Relaxed structures: HfWMo2N4

Biaxial strain was applied to HfWMo2N4 in the (100) plane. Positive strain is tensile. Indices refer to the conventional cell of the ordered crystal (P2/m). The atoms and the rest of the lattice relaxed, so that the only stress is the imposed one.

HfWMo2N4 (P2/m), unstable to distortion according to a learned potential, relaxed in r2SCAN (VASP):
{"group": "P2/m", "cell": {"a": 4.964, "b": 2.916, "c": 5.752, "beta": 90.23}, "sites": [["Hf", "1a", 0, 0, 0], ["Mo", "1c", 0, 0, 0.5], ["Mo", "1e", 0.5, 0.5, 0], ["N", "2m", 0.3408, 0, 0.7448], ["N", "2n", 0.1676, 0.5, 0.2546], ["W", "1h", 0.5, 0.5, 0.5]]}

HfWMo2N4 (P2/m), +0.5% biaxial strain in the (100) plane, relaxed in PBE (VASP):
{"group": "P2/m", "cell": {"a": 4.974, "b": 2.94, "c": 5.805, "beta": 90.17}, "sites": [["Hf", "1a", 0, 0, 0], ["Mo", "1c", 0, 0, 0.5], ["Mo", "1e", 0.5, 0.5, 0], ["N", "2m", 0.3418, 0, 0.7445], ["N", "2n", 0.1678, 0.5, 0.2556], ["W", "1h", 0.5, 0.5, 0.5]]}

HfWMo2N4 (P2/m), +1% biaxial strain in the (100) plane, relaxed in PBE (VASP):
{"group": "P2/m", "cell": {"a": 4.958, "b": 2.955, "c": 5.834, "beta": 90.18}, "sites": [["Hf", "1a", 0, 0, 0], ["Mo", "1c", 0, 0, 0.5], ["Mo", "1e", 0.5, 0.5, 0], ["N", "2m", 0.3427, 0, 0.7442], ["N", "2n", 0.1667, 0.5, 0.2557], ["W", "1h", 0.5, 0.5, 0.5]]}

HfWMo2N4 (P2/m), +1.5% biaxial strain in the (100) plane, relaxed in PBE (VASP):
{"group": "P2/m", "cell": {"a": 4.942, "b": 2.969, "c": 5.863, "beta": 90.18}, "sites": [["Hf", "1a", 0, 0, 0], ["Mo", "1c", 0, 0, 0.5], ["Mo", "1e", 0.5, 0.5, 0], ["N", "2m", 0.3436, 0, 0.7438], ["N", "2n", 0.1658, 0.5, 0.2559], ["W", "1h", 0.5, 0.5, 0.5]]}

HfWMo2N4 (P2/m), +1.5% biaxial strain in the (100) plane, relaxed in r2SCAN (VASP):
{"group": "P2/m", "cell": {"a": 4.913, "b": 2.96, "c": 5.838, "beta": 90.25}, "sites": [["Hf", "1a", 0, 0, 0], ["Mo", "1c", 0, 0, 0.5], ["Mo", "1e", 0.5, 0.5, 0], ["N", "2m", 0.3436, 0, 0.7437], ["N", "2n", 0.1645, 0.5, 0.2552], ["W", "1h", 0.5, 0.5, 0.5]]}

HfWMo2N4 (P2/m), +1.5% biaxial strain in the (100) plane, other dimensions held, relaxed in PBE (VASP):
{"group": "P2/m", "cell": {"a": 4.992, "b": 2.969, "c": 5.863, "beta": 90.17}, "sites": [["Hf", "1a", 0, 0, 0], ["Mo", "1c", 0, 0, 0.5], ["Mo", "1e", 0.5, 0.5, 0], ["N", "2m", 0.3424, 0, 0.7438], ["N", "2n", 0.1672, 0.5, 0.2558], ["W", "1h", 0.5, 0.5, 0.5]]}
